Relaxed structures: Li3Ag3Sn2

The amount of Zn in Li3Ag3Sn2 was varied, by putting it in place of one Ag atom (site 1 of 3) in cells of 32 and 16 atoms. In each cell the atoms and the lattice relaxed.

Li3Ag3Sn2 (Pmmm), relaxed in PBE (SIESTA):
{"group": "Pmmm", "cell": {"a": 4.15, "b": 4.317, "c": 8.299}, "sites": [["Ag", "1d", 0.5, 0, 0.5], ["Ag", "1e", 0, 0.5, 0], ["Ag", "1g", 0, 0.5, 0.5], ["Li", "1b", 0.5, 0, 0], ["Li", "2t", 0.5, 0.5, 0.2584], ["Sn", "2q", 0, 0, 0.2477]]}

Zn substituting for Ag (site 1 of 3) in Li3Ag3Sn2 (Pmmm), 8.33% Zn, relaxed in PBEsol (VASP):
{"group": "Fmmm", "cell": {"a": 8.432, "b": 16.091, "c": 16.37}, "sites": [["Ag", "4b", 0, 0, 0.5], ["Ag", "8i", 0, 0, 0.2501], ["Ag", "16j", 0.25, 0.25, 0.1244], ["Ag", "16n", 0.2476, 0, 0.1218], ["Li", "8c", 0, 0.25, 0.25], ["Li", "8h", 0, 0.2495, 0.5], ["Li", "16k", 0.25, 0.1202, 0.25], ["Li", "16o", 0.2496, 0.1219, 0], ["Sn", "16m", 0, 0.1246, 0.3746], ["Sn", "16m", 0, 0.1249, 0.1249], ["Zn", "4a", 0, 0, 0]]}

Zn substituting for Ag (site 1 of 3) in Li3Ag3Sn2 (Pmmm), 8.33% Zn, relaxed in PBE (SIESTA):
{"group": "Fmmm", "cell": {"a": 8.636, "b": 16.463, "c": 16.655}, "sites": [["Ag", "4a", 0, 0, 0], ["Ag", "8i", 0, 0, 0.2497], ["Ag", "16j", 0.25, 0.25, 0.1254], ["Ag", "16n", 0.2469, 0, 0.3788], ["Li", "8c", 0, 0.25, 0.25], ["Li", "8h", 0, 0.2491, 0], ["Li", "16k", 0.25, 0.1194, 0.25], ["Li", "16o", 0.2494, 0.1218, 0.5], ["Sn", "16m", 0, 0.1252, 0.1254], ["Sn", "16m", 0, 0.1256, 0.3756], ["Zn", "4b", 0, 0, 0.5]]}

Zn substituting for Ag (site 1 of 3) in Li3Ag3Sn2 (Pmmm), 16.7% Zn, relaxed in PBEsol (VASP):
{"group": "Fmmm", "cell": {"a": 8.26, "b": 8.396, "c": 15.985}, "sites": [["Ag", "4a", 0, 0, 0], ["Ag", "8e", 0.25, 0.25, 0], ["Ag", "8f", 0.25, 0.25, 0.25], ["Li", "8i", 0, 0, 0.2508], ["Li", "16m", 0, 0.2496, 0.3795], ["Sn", "16n", 0.2496, 0, 0.376], ["Zn", "4b", 0, 0, 0.5]]}

Zn substituting for Ag (site 1 of 3) in Li3Ag3Sn2 (Pmmm), 16.7% Zn, relaxed in PBE (SIESTA):
{"group": "Fmmm", "cell": {"a": 8.354, "b": 8.598, "c": 16.402}, "sites": [["Ag", "4a", 0, 0, 0], ["Ag", "8e", 0.25, 0.25, 0], ["Ag", "8f", 0.25, 0.25, 0.25], ["Li", "8i", 0, 0, 0.2497], ["Li", "16m", 0, 0.2496, 0.3798], ["Sn", "16n", 0.2483, 0, 0.3753], ["Zn", "4b", 0, 0, 0.5]]}
